Relaxed structures: Pd16Al15Ir

A second Ir atom was put on Al sites at different distances from the first, in Ir-doped PdAl. All runs used one cell of 32 atoms, in which the atoms and the lattice relaxed.

Pd16Al15Ir (R3), relaxed in r2SCAN:
{"group": "R3", "cell": {"a": 13.722, "c": 8.515}, "sites": [["Al", "9b", 0.0207, 0.3857, 0.6357], ["Al", "9b", 0.0212, 0.8824, 0.6356], ["Al", "9b", 0.0313, 0.8202, 0.9742], ["Al", "9b", 0.1652, 0.8317, 0.4281], ["Al", "9b", 0.1897, 0.14, 0.2931], ["Ir", "3a", 0, 0, 0.1021], ["Pd", "3a", 0, 0, 0.4224], ["Pd", "9b", 0.046, 0.6986, 0.1984], ["Pd", "9b", 0.0512, 0.2076, 0.2046], ["Pd", "9b", 0.1377, 0.0191, 0.857], ["Pd", "9b", 0.1513, 0.4498, 0.199], ["Pd", "9b", 0.1662, 0.3337, 0.7328]]}

Pd16Al15Ir (R3), relaxed in PBEsol:
{"group": "R3", "cell": {"a": 13.673, "c": 8.494}, "sites": [["Al", "9b", 0.0209, 0.3858, 0.6356], ["Al", "9b", 0.0213, 0.8828, 0.6355], ["Al", "9b", 0.0313, 0.82, 0.9744], ["Al", "9b", 0.1652, 0.8317, 0.4281], ["Al", "9b", 0.1899, 0.1399, 0.2933], ["Ir", "3a", 0, 0, 0.1015], ["Pd", "3a", 0, 0, 0.4211], ["Pd", "9b", 0.0458, 0.6987, 0.1988], ["Pd", "9b", 0.0511, 0.2076, 0.2044], ["Pd", "9b", 0.1373, 0.0189, 0.8573], ["Pd", "9b", 0.1515, 0.4498, 0.1992], ["Pd", "9b", 0.1662, 0.3335, 0.7325]]}

Pd8Al7Ir (P1), close pair, relaxed in r2SCAN:
32
Lattice="4.9067 4.8761 -4.8728 -4.9118 4.9331 4.925 4.825 4.9293 4.8437" pbc="T T T"
Pd 5.395 5.38 -4.368
Al 4.451 5.397 -1.957
Pd 2.97 6.831 -0.53
Al 5.319 7.874 -0.479
Al 0.536 7.763 -0.284
Pd 0.44 5.219 0.27
Al 7.726 9.405 0.415
Al 2.893 4.514 0.498
Al 2.885 9.287 0.471
Pd 5.343 10.299 0.502
Pd 4.423 7.835 1.921
Pd -0.593 8.068 1.947
Pd -0.462 2.898 1.964
Ir 1.782 6.813 1.972
Al 1.969 11.794 2.067
Al 4.271 5.436 2.841
Ir -0.524 5.543 2.76
Al 4.371 10.29 2.819
Pd 1.94 4.345 2.937
Pd 6.791 9.311 2.882
Pd 1.97 9.375 3.002
Al 0.433 7.718 4.294
Al 5.312 7.768 4.361
Pd 2.924 11.79 4.434
Pd 2.902 6.96 4.464
Pd -2.027 6.948 4.586
Pd 0.477 10.345 5.397
Al 2.865 9.43 5.511
Al 1.897 6.947 6.84
Pd -0.515 7.91 6.857
Al 2.027 11.752 6.958
Pd 1.748 9.312 7.879

Pd8Al7Ir (P1), close pair, relaxed in PBEsol:
32
Lattice="4.8808 4.8539 -4.8425 -4.8861 4.9227 4.9063 4.8145 4.9186 4.8403" pbc="T T T"
Pd 5.37 5.358 -4.337
Al 4.43 5.373 -1.936
Pd 2.953 6.808 -0.508
Al 5.292 7.851 -0.458
Al 0.527 7.739 -0.277
Pd 0.446 5.214 0.289
Al 7.7 9.37 0.434
Al 2.883 4.495 0.503
Al 2.878 9.264 0.472
Pd 5.327 10.264 0.528
Pd 4.395 7.811 1.933
Pd -0.463 2.897 1.961
Ir 1.78 6.793 1.987
Pd -0.587 8.035 1.951
Al 1.964 11.758 2.073
Al 4.265 5.415 2.846
Ir -0.508 5.519 2.771
Al 4.358 10.252 2.838
Pd 1.937 4.333 2.932
Pd 6.768 9.28 2.894
Pd 1.964 9.341 3.001
Al 0.438 7.697 4.295
Al 5.294 7.756 4.368
Pd 2.917 11.757 4.43
Pd 2.901 6.941 4.458
Pd -2.01 6.932 4.566
Pd 0.486 10.32 5.392
Al 2.866 9.403 5.492
Al 1.902 6.928 6.831
Pd -0.503 7.894 6.839
Al 2.025 11.725 6.946
Pd 1.76 9.29 7.857

Pd8Al7Ir (P1), middle pair, relaxed in r2SCAN:
32
Lattice="4.947 4.9081 -4.8758 -4.8173 4.8085 4.9044 4.9593 4.9376 4.9168" pbc="T T T"
Al 4.415 5.28 -2.154
Pd 1.997 4.385 -1.824
Pd 3.109 6.857 -0.694
Al 0.53 2.913 -0.424
Al 5.494 7.845 -0.415
Al 0.524 7.789 -0.307
Pd 0.421 5.291 0.476
Al 3.006 9.138 0.547
Ir 8.031 9.376 0.549
Pd 5.403 10.25 0.523
Al 2.926 4.605 0.556
Pd 5.39 5.486 0.551
Ir 2.27 6.798 1.841
Pd -0.48 2.901 1.917
Al 7.076 7.036 1.946
Pd -0.257 7.595 2.139
Pd 4.693 7.882 2.081
Pd 1.922 4.293 2.906
Al 4.571 10.27 2.945
Al -0.426 5.235 2.961
Al 4.305 5.373 3.02
Pd 2.059 9.33 2.997
Pd 3.018 7.04 4.446
Pd 3.085 11.687 4.385
Pd -1.847 6.782 4.459
Al 0.568 7.787 4.487
Pd -4.2 5.377 5.369
Al 2.959 9.361 5.415
Al 2.095 6.776 6.786
Al -2.782 6.792 6.874
Pd -0.367 7.807 6.879
Pd 2.013 9.285 7.849

Pd8Al7Ir (P1), middle pair, relaxed in PBEsol:
32
Lattice="4.8845 4.8873 -4.8455 -4.7838 4.8083 4.8663 4.9379 4.9084 4.9198" pbc="T T T"
Al 4.377 5.276 -2.106
Pd 1.972 4.368 -1.818
Pd 3.043 6.833 -0.654
Al 0.516 2.902 -0.422
Al 5.425 7.804 -0.394
Al 0.481 7.776 -0.338
Pd 0.417 5.295 0.456
Al 2.957 9.117 0.547
Pd 5.351 10.215 0.525
Al 2.897 4.57 0.558
Pd 5.35 5.451 0.569
Ir 7.939 9.325 0.565
Pd -0.482 2.908 1.919
Ir 2.229 6.752 1.89
Al 7.017 6.994 1.969
Al 2.123 11.658 1.99
Pd -0.271 7.615 2.097
Pd 4.634 7.854 2.083
Pd 1.926 4.259 2.911
Al -0.382 5.258 2.927
Al 4.533 10.232 2.942
Al 4.293 5.349 3.024
Pd 2.043 9.292 2.992
Pd -1.835 6.76 4.421
Al 0.569 7.749 4.448
Pd 3.044 11.646 4.369
Pd 3.008 7.003 4.458
Pd -4.185 5.369 5.338
Al 2.945 9.328 5.405
Al 2.087 6.753 6.792
Pd -0.358 7.787 6.838
Pd 2.017 9.258 7.833

Pd8Al7Ir (P1), far pair, relaxed in r2SCAN:
32
Lattice="4.8392 4.9506 -4.802 -4.8201 4.9216 4.7921 4.9233 4.9414 4.8752" pbc="T T T"
Al 4.397 5.483 -2.016
Al 0.6 2.84 -0.575
Pd 3.018 6.926 -0.503
Al 0.593 7.773 -0.263
Al 5.464 7.783 -0.221
Pd 0.345 5.258 0.309
Al 2.933 9.395 0.457
Al 7.805 9.405 0.499
Al 2.781 4.582 0.574
Pd -0.433 3.01 1.924
Pd -0.542 8.045 1.947
Ir 1.868 6.79 2.019
Pd 4.33 8.055 1.988
Al 2.026 11.878 1.983
Al 6.897 11.888 2.024
Al -0.435 5.534 2.75
Al 4.437 5.543 2.792
Al 4.449 10.415 2.818
Pd 2.013 9.468 2.889
Pd 6.884 9.478 2.93
Pd -2.934 4.297 2.97
Pd 1.938 4.307 3.012
Al 0.652 7.771 4.259
Pd 3.07 11.858 4.331
Pd -1.785 6.947 4.458
Pd 3.087 6.957 4.5
Pd 0.396 10.19 5.143
Pd -4.292 5.428 5.248
Pd 0.58 5.438 5.29
Al 2.833 9.513 5.407
Pd -0.382 7.941 6.758
Ir 1.92 11.721 6.852

Pd8Al7Ir (P1), far pair, relaxed in PBEsol:
32
Lattice="4.8394 4.926 -4.7713 -4.7896 4.8972 4.7926 4.9251 4.9476 4.8775" pbc="T T T"
Al 4.408 5.448 -1.976
Pd 1.976 4.502 -1.918
Al 0.586 2.839 -0.555
Pd 3.032 6.902 -0.486
Al 0.605 7.744 -0.25
Al 5.463 7.769 -0.208
Pd 0.382 5.247 0.345
Al 2.944 9.353 0.484
Al 7.801 9.378 0.527
Al 2.808 4.569 0.576
Pd -0.432 2.995 1.927
Ir 1.904 6.785 2.024
Pd -0.507 7.999 1.969
Pd 4.35 8.024 2.012
Al 2.054 11.83 2.011
Al 6.912 11.855 2.054
Al -0.421 5.501 2.769
Al 4.436 5.526 2.812
Pd 2.044 9.424 2.917
Al 4.476 10.37 2.859
Pd -2.92 4.284 2.962
Pd 1.937 4.309 3.004
Al 0.654 7.761 4.28
Pd 3.1 11.825 4.349
Pd -1.769 6.922 4.458
Pd 3.088 6.948 4.5
Pd 0.45 10.169 5.18
Pd -4.267 5.405 5.254
Pd 0.59 5.431 5.297
Al 2.876 9.492 5.411
Pd -0.364 7.918 6.762
Ir 1.972 11.707 6.859
